Relaxed structures: HfZrTiN3

A uniaxial stress strained HfZrTiN3 along [0001]. Positive strain is tensile. The atoms and the rest of the lattice relaxed, so that the only stress is the imposed one.

HfZrTiN3 (P3m1), -1% uniaxial strain along [0001], relaxed in PBE (VASP):
{"group": "P3m1", "cell": {"a": 3.178, "c": 7.634}, "sites": [["Hf", "1c", "2/3", "1/3", 0.842], ["N", "1a", 0, 0, 0.6736], ["N", "1b", "1/3", "2/3", 0.007], ["N", "1c", "2/3", "1/3", 0.3181], ["Ti", "1a", 0, 0, 0.1687], ["Zr", "1b", "1/3", "2/3", 0.4906]]}

HfZrTiN3 (P3m1), -0.5% uniaxial strain along [0001], relaxed in PBE (VASP):
{"group": "P3m1", "cell": {"a": 3.173, "c": 7.673}, "sites": [["Hf", "1c", "2/3", "1/3", 0.8419], ["N", "1a", 0, 0, 0.6737], ["N", "1b", "1/3", "2/3", 0.0069], ["N", "1c", "2/3", "1/3", 0.318], ["Ti", "1a", 0, 0, 0.1686], ["Zr", "1b", "1/3", "2/3", 0.4908]]}

HfZrTiN3 (P3m1), +0.5% uniaxial strain along [0001], relaxed in PBE (VASP):
{"group": "P3m1", "cell": {"a": 3.164, "c": 7.75}, "sites": [["Hf", "1c", "2/3", "1/3", 0.8415], ["N", "1a", 0, 0, 0.674], ["N", "1b", "1/3", "2/3", 0.0069], ["N", "1c", "2/3", "1/3", 0.3178], ["Ti", "1a", 0, 0, 0.1685], ["Zr", "1b", "1/3", "2/3", 0.4913]]}

HfZrTiN3 (P3m1), +1% uniaxial strain along [0001], relaxed in PBE (VASP):
{"group": "P3m1", "cell": {"a": 3.159, "c": 7.788}, "sites": [["Hf", "1c", "2/3", "1/3", 0.8414], ["N", "1a", 0, 0, 0.6741], ["N", "1b", "1/3", "2/3", 0.0069], ["N", "1c", "2/3", "1/3", 0.3177], ["Ti", "1a", 0, 0, 0.1684], ["Zr", "1b", "1/3", "2/3", 0.4915]]}

HfZrTiN3 (P3m1), +1% uniaxial strain along [0001], other dimensions held, relaxed in PBE (VASP):
{"group": "P3m1", "cell": {"a": 3.169, "c": 7.788}, "sites": [["Hf", "1c", "2/3", "1/3", 0.8414], ["N", "1a", 0, 0, 0.6742], ["N", "1b", "1/3", "2/3", 0.0066], ["N", "1c", "2/3", "1/3", 0.3179], ["Ti", "1a", 0, 0, 0.1686], ["Zr", "1b", "1/3", "2/3", 0.4914]]}
